Relaxed structures: PNO

Biaxial strain was applied to PNO in the (010) plane. Positive strain is tensile. Indices refer to the conventional cell of the ordered crystal (I212121). On the tetragonal axes of the simpler crystal in which N and O aren't told apart, (010) is of the type {100}. The atoms and the rest of the lattice relaxed, so that the only stress is the imposed one.

PNO (I212121), -2% biaxial strain in the (010) plane, relaxed in r2SCAN (VASP):
{"group": "I2_12_12_1", "cell": {"a": 4.352, "b": 4.776, "c": 6.875}, "sites": [["N", "4a", 0.1524, 0, 0.75], ["O", "4b", 0.25, 0.3812, 0.5], ["P", "4c", 0, 0.25, 0.6408]]}

PNO (I212121), -2% biaxial strain in the (010) plane, relaxed in PBEsol (Quantum ESPRESSO):
{"group": "I2_12_12_1", "cell": {"a": 4.385, "b": 4.804, "c": 6.904}, "sites": [["N", "4a", 0.1544, 0, 0.75], ["O", "4b", 0.25, 0.3844, 0.5], ["P", "4c", 0, 0.25, 0.6407]]}

PNO (I212121), -3% biaxial strain in the (010) plane, relaxed in r2SCAN (VASP):
{"group": "I2_12_12_1", "cell": {"a": 4.308, "b": 4.781, "c": 6.805}, "sites": [["N", "4a", 0.1572, 0, 0.75], ["O", "4b", 0.25, 0.3847, 0.5], ["P", "4c", 0, 0.25, 0.6417]]}

PNO (I212121), -3% biaxial strain in the (010) plane, relaxed in PBEsol (Quantum ESPRESSO):
{"group": "I2_12_12_1", "cell": {"a": 4.34, "b": 4.808, "c": 6.833}, "sites": [["N", "4a", 0.1593, 0, 0.75], ["O", "4b", 0.25, 0.388, 0.5], ["P", "4c", 0, 0.25, 0.6416]]}

PNO (I212121), -3% biaxial strain in the (010) plane, other dimensions held, relaxed in r2SCAN (VASP):
{"group": "I2_12_12_1", "cell": {"a": 4.308, "b": 4.77, "c": 6.805}, "sites": [["N", "4a", 0.1579, 0, 0.75], ["O", "4b", 0.25, 0.3853, 0.5], ["P", "4c", 0, 0.25, 0.6416]]}

PNO (I212121), -3% biaxial strain in the (010) plane, other dimensions held, relaxed in PBEsol (Quantum ESPRESSO):
{"group": "I2_12_12_1", "cell": {"a": 4.34, "b": 4.802, "c": 6.833}, "sites": [["N", "4a", 0.1597, 0, 0.75], ["O", "4b", 0.25, 0.3883, 0.5], ["P", "4c", 0, 0.25, 0.6415]]}
